Relaxed structures: ScVO4

The amount of Pb in ScVO4 was varied, by putting it in place of one Sc atom in cells of 48 and 24 atoms. In each cell the atoms and the lattice relaxed.

Pb substituting for Sc in ScVO4 (I41/amd), 12.5% Pb, spin-polarized, relaxed in r2SCAN:
{"group": "I-42m", "cell": {"a": 9.661, "c": 12.327}, "sites": [["O", "8i", 0.097, 0.097, 0.157], ["O", "8i", 0.0989, 0.0989, 0.6716], ["O", "8i", 0.1492, 0.1492, 0.958], ["O", "8i", 0.164, 0.164, 0.4702], ["O", "16j", 0.0952, 0.4034, 0.0888], ["O", "16j", 0.1517, 0.3447, 0.2856], ["Pb", "2b", 0, 0, 0.5], ["Sc", "2a", 0, 0, 0], ["Sc", "4d", 0, 0.5, 0.25], ["Sc", "8i", 0.2498, 0.2498, 0.1255], ["V", "4c", 0, 0.5, 0], ["V", "4e", 0, 0, 0.2435], ["V", "8i", 0.2463, 0.2463, 0.8732]]}

Pb substituting for Sc in ScVO4 (I41/amd), 12.5% Pb, spin-polarized, relaxed in PBEsol:
{"group": "I-42m", "cell": {"a": 9.65, "c": 12.245}, "sites": [["O", "8i", 0.0973, 0.0973, 0.1562], ["O", "8i", 0.0994, 0.0994, 0.672], ["O", "8i", 0.1485, 0.1485, 0.9577], ["O", "8i", 0.1645, 0.1645, 0.4716], ["O", "16j", 0.0954, 0.4031, 0.0894], ["O", "16j", 0.1512, 0.3447, 0.2851], ["Pb", "2b", 0, 0, 0.5], ["Sc", "2a", 0, 0, 0], ["Sc", "4d", 0, 0.5, 0.25], ["Sc", "8i", 0.2499, 0.2499, 0.1259], ["V", "4c", 0, 0.5, 0], ["V", "4e", 0, 0, 0.243], ["V", "8i", 0.2462, 0.2462, 0.8731]]}

Pb substituting for Sc in ScVO4 (I41/amd), 12.5% Pb, spin-polarized, relaxed in r2SCAN+rVV10:
{"group": "I-42m", "cell": {"a": 9.63, "c": 12.303}, "sites": [["O", "8i", 0.0971, 0.0971, 0.1568], ["O", "8i", 0.0991, 0.0991, 0.6714], ["O", "8i", 0.1492, 0.1492, 0.9584], ["O", "8i", 0.1636, 0.1636, 0.4702], ["O", "16j", 0.0954, 0.4032, 0.0889], ["O", "16j", 0.1513, 0.3447, 0.2855], ["Pb", "2b", 0, 0, 0.5], ["Sc", "2a", 0, 0, 0], ["Sc", "4d", 0, 0.5, 0.25], ["Sc", "8i", 0.2497, 0.2497, 0.1254], ["V", "4c", 0, 0.5, 0], ["V", "4e", 0, 0, 0.2436], ["V", "8i", 0.2465, 0.2465, 0.8732]]}

Pb substituting for Sc in ScVO4 (I41/amd), 12.5% Pb, spin-polarized, relaxed in HSE06:
{"group": "I-42m", "cell": {"a": 9.651, "c": 12.288}, "sites": [["O", "8i", 0.0965, 0.0965, 0.1574], ["O", "8i", 0.0982, 0.0982, 0.6718], ["O", "8i", 0.1497, 0.1497, 0.9575], ["O", "8i", 0.164, 0.164, 0.4698], ["O", "16j", 0.0948, 0.404, 0.0884], ["O", "16j", 0.1525, 0.3444, 0.2861], ["Pb", "2b", 0, 0, 0.5], ["Sc", "2a", 0, 0, 0], ["Sc", "4d", 0, 0.5, 0.25], ["Sc", "8i", 0.25, 0.25, 0.6256], ["V", "4c", 0, 0.5, 0], ["V", "4e", 0, 0, 0.2436], ["V", "8i", 0.2464, 0.2464, 0.8733]]}

Pb substituting for Sc in ScVO4 (I41/amd), 25% Pb, spin-polarized, relaxed in r2SCAN:
{"group": "P-4m2", "cell": {"a": 6.88, "c": 6.205}, "sites": [["O", "4j", 0, 0.1908, 0.3231], ["O", "4j", 0, 0.3067, 0.9301], ["O", "4k", 0.18, 0.5, 0.569], ["O", "4k", 0.3016, 0.5, 0.1658], ["Pb", "1c", 0.5, 0.5, 0.5], ["Sc", "1a", 0, 0, 0], ["Sc", "2g", 0, 0.5, 0.2552], ["V", "1b", 0.5, 0.5, 0], ["V", "1d", 0, 0, 0.5], ["V", "2g", 0, 0.5, 0.7583]]}

Pb substituting for Sc in ScVO4 (I41/amd), 25% Pb, spin-polarized, relaxed in PBEsol (doubtful):
{"group": "P-4m2", "cell": {"a": 6.877, "c": 6.162}, "sites": [["O", "4j", 0, 0.191, 0.3218], ["O", "4j", 0, 0.3064, 0.9311], ["O", "4k", 0.1786, 0.5, 0.5659], ["O", "4k", 0.3008, 0.5, 0.166], ["Pb", "1c", 0.5, 0.5, 0.5], ["Sc", "1a", 0, 0, 0], ["Sc", "2g", 0, 0.5, 0.2558], ["V", "1b", 0.5, 0.5, 0], ["V", "1d", 0, 0, 0.5], ["V", "2g", 0, 0.5, 0.7583]]}

Pb substituting for Sc in ScVO4 (I41/amd), 25% Pb, spin-polarized, relaxed in r2SCAN+rVV10:
{"group": "P-4m2", "cell": {"a": 6.856, "c": 6.194}, "sites": [["O", "4j", 0, 0.1913, 0.3229], ["O", "4j", 0, 0.3063, 0.9304], ["O", "4k", 0.1804, 0.5, 0.5688], ["O", "4k", 0.3013, 0.5, 0.1662], ["Pb", "1c", 0.5, 0.5, 0.5], ["Sc", "1a", 0, 0, 0], ["Sc", "2g", 0, 0.5, 0.255], ["V", "1b", 0.5, 0.5, 0], ["V", "1d", 0, 0, 0.5], ["V", "2g", 0, 0.5, 0.7583]]}
